Computed properties of HfPtPdZn (I-4m2)

This crystal was built from ScPtPdZn (I-4m2) by replacing Sc by Hf.

The geometry is from r2SCAN (our DFT code, 500 eV cutoff) under symmetry constraints. Values from PBEsol (our DFT code) follow a separate relaxation.

Computing times, on virtual CPUs of a shared AMD EPYC server
Method | k-points | One run
r2SCAN (our DFT code) | 13×13×13 | 1.7 min on 1 CPU
PBEsol (our DFT code) | 13×13×13 | 65 s on 1 CPU
r2SCAN-L (VASP) | 13×13×13 | not given
revTPSS (VASP) | 13×13×13 | not given
HSE06 (our DFT code) | 11×11×11 | 52 s on 8 CPUs
HISS (our DFT code) | 11×11×11 | 48 s on 8 CPUs
One run is the wall time to compute the 4-atom cell from scratch, at fixed geometry with those k-points, plus any analysis of its bands, orbitals and charges, which differs between methods.

The plasma energy is the unscreened one, from the bands' slopes on the Fermi surface, which was sampled on a fine grid of its own, and not on the k-mesh. It is not the plasmon's energy, which is shifted by transitions between bands. Among metals that have been measured, Drude fits to optical data mostly come within 10% of such values for simple and noble metals. They are up to about 40% lower for transition metals and their compounds, and lower still for strongly correlated ones. The mean over directions is a root mean square, and can be far from the value in any one direction: here the values in the basal plane and along c differ by a factor of up to 2.8. Spin-orbit coupling can matter with Hf and Pt: in tests on metals with 5d elements, it lowered the plasma energy by 5% typically and 17% at most. The resistivity is only the part that phonons cause in a perfect, ordered crystal, by the Boltzmann equation with harmonic phonons and no thermal expansion. In tests, half of 74 compounds measured 1.1 to 2 times r2SCAN's value, or 1.2 to 2.1 times PBEsol's, in part from their defects. A quarter measured more, carbides often several times as much, and a few about a third less than was computed. Spin-orbit coupling is left out, and can matter with Hf or Pt: in tests with Ta, W, Re, Ir and Pt, leaving it out put the resistivity 4 to 36% low. The mean over directions is the inverse of the mean conductivity, and is near a polycrystal's value.

Tetragonal, I-4m2 (No. 119), with a = 4.074 Å, c = 7.640 Å
Hf 2a (0, 0, 0)
Zn 2b (0, 0, 1/2)
Pd 2d (1/2, 0, 1/4)
Pt 2c (0, 1/2, 1/4)

Formation energy (eV/atom): r2SCAN gives −0.853, PBEsol gives −0.814
Volume per atom (Å³): r2SCAN gives 15.85, PBEsol gives 15.57
Resistivity from phonons at 300 K (mean over directions), in μΩ cm: r2SCAN gives 40.3
Drude plasma energy (mean over directions), in eV: r2SCAN gives 2.24, PBEsol gives 2.09

It has no band gap in r2SCAN. It has none in HSE06 or HISS either. BLYP in the program VASP disagrees on the volume per atom, giving 17.16 Å³.

At 0 K, r2SCAN finds no imaginary vibration in a supercell of 256 atoms.